Computed properties of In2GeSiO7 (Pm)

In2GeSiO7 was modelled from Y2GeSiO7 (Pm; itself made from Y2Si2O7 by substitution) by replacing Y by In.

How was it computed?
PBE: plane-wave DFT (VASP), gave the structure
HSE06@PBE: hybrid DFT (GPAW), at the PBE geometry
SevenNet-0: machine-learned potential, relaxed for itself

Computing times, on virtual CPUs of a shared server
Method | k-points | One run
PBE (VASP) | 4×3×3 | not given
r2SCAN (VASP) | 4×3×3 | not given
HSE06@PBE (GPAW) | 3×2×2 | 5.3 min on 6 CPUs
SevenNet-0 | n/a | under 1 s on 1 CPU
One run is the wall time to compute the 22-atom cell from scratch, at fixed geometry with those k-points, plus any analysis of its bands, orbitals and charges, which differs between methods.

Where are the atoms?
The crystal is monoclinic (Pm). Its primitive cell in extended XYZ format, in Å:
22
Lattice="5.1051 0 -0.0502 0 7.779 0 -2.5695 0 7.1261" pbc="T T T"
O 1.419 2.437 0.312
O 1.199 6.429 6.748
O 2.723 5.277 4.397
O 0.831 0 4.676
O 2.723 2.502 4.397
O 1.199 1.35 6.748
O -0.267 1.511 2.828
O 0.433 3.89 4.934
O 2.192 0 2.078
O 4.091 3.89 1.214
O 1.733 3.89 2.498
O -0.267 6.268 2.828
O 1.419 5.342 0.312
O -1.689 0 5.789
Si 1.911 3.89 4.177
Si 1.811 0 6.043
Ge 0.709 3.89 1.014
Ge 0.626 0 2.892
In 3.132 1.951 1.594
In -0.584 1.927 5.381
In -0.584 5.852 5.381
In 3.132 5.828 1.594

What is known of its stability?
At 0 K, SevenNet-0 finds it unstable, with imaginary vibration at the zone centre (down to 37i cm⁻¹).

What does the calculation predict?
Property | PBE | HSE06@PBE | SevenNet-0
Band gap (eV) | 1.64 | 3.32 | n/a
Formation energy (eV/atom) | −1.852 | n/a | −1.903
Volume per atom (Å³) | 12.82 | n/a | 12.70
Harmonic-mean electron mass (m_e) | 0.274 | n/a | n/a

In PBE the gap is indirect; the valence edge is mainly O p; the conduction edge is mainly In s and O s.